Relaxed structures: TiPdGe

In TiPdGe, every Ti atom was replaced by Si, V or Mo. Each began in the structure of TiPdGe, and the atoms and the lattice relaxed within its symmetry.

SiPdGe (P-62m), unstable to distortion according to a learned potential, relaxed in PBEsol:
{"group": "P-62m", "cell": {"a": 6.477, "c": 4.238}, "sites": [["Ge", "1a", 0, 0, 0], ["Ge", "2d", "1/3", "2/3", 0.5], ["Pd", "3g", 0, 0.7567, 0.5], ["Si", "3f", 0, 0.5756, 0]]}

VPdGe (P-62m), spin-polarized, not the ground state, relaxed in PBEsol:
{"group": "P-62m", "cell": {"a": 6.378, "c": 3.725}, "sites": [["Ge", "1a", 0, 0, 0], ["Ge", "2d", "1/3", "2/3", 0.5], ["Pd", "3g", 0, 0.7433, 0.5], ["V", "3f", 0, 0.4154, 0]]}

MoPdGe (P-62m), relaxed in r2SCAN:
{"group": "P-62m", "cell": {"a": 6.323, "c": 3.93}, "sites": [["Ge", "1a", 0, 0, 0], ["Ge", "2d", "1/3", "2/3", 0.5], ["Mo", "3f", 0, 0.4155, 0], ["Pd", "3g", 0, 0.7461, 0.5]]}

MoPdGe (P-62m), relaxed in PBEsol:
{"group": "P-62m", "cell": {"a": 6.307, "c": 3.886}, "sites": [["Ge", "1a", 0, 0, 0], ["Ge", "2d", "1/3", "2/3", 0.5], ["Mo", "3f", 0, 0.4156, 0], ["Pd", "3g", 0, 0.7462, 0.5]]}

MoPdGe (P-62m), relaxed in r2SCAN+SOC:
{"group": "P-62m", "cell": {"a": 6.323, "c": 3.93}, "sites": [["Ge", "1a", 0, 0, 0], ["Ge", "2d", "1/3", "2/3", 0.5], ["Mo", "3f", 0, 0.4156, 0], ["Pd", "3g", 0, 0.7461, 0.5]]}

MoPdGe (P-62m), held on the lattice of TiPdGe, relaxed in r2SCAN:
{"group": "P-62m", "cell": {"a": 6.593, "c": 3.716}, "sites": [["Ge", "1a", 0, 0, 0], ["Ge", "2d", "1/3", "2/3", 0.5], ["Mo", "3f", 0, 0.409, 0], ["Pd", "3g", 0, 0.743, 0.5]]}

MoPdGe (P-62m), held on the lattice of TiPdGe, relaxed in PBEsol:
{"group": "P-62m", "cell": {"a": 6.553, "c": 3.687}, "sites": [["Ge", "1a", 0, 0, 0], ["Ge", "2d", "1/3", "2/3", 0.5], ["Mo", "3f", 0, 0.4094, 0], ["Pd", "3g", 0, 0.7431, 0.5]]}
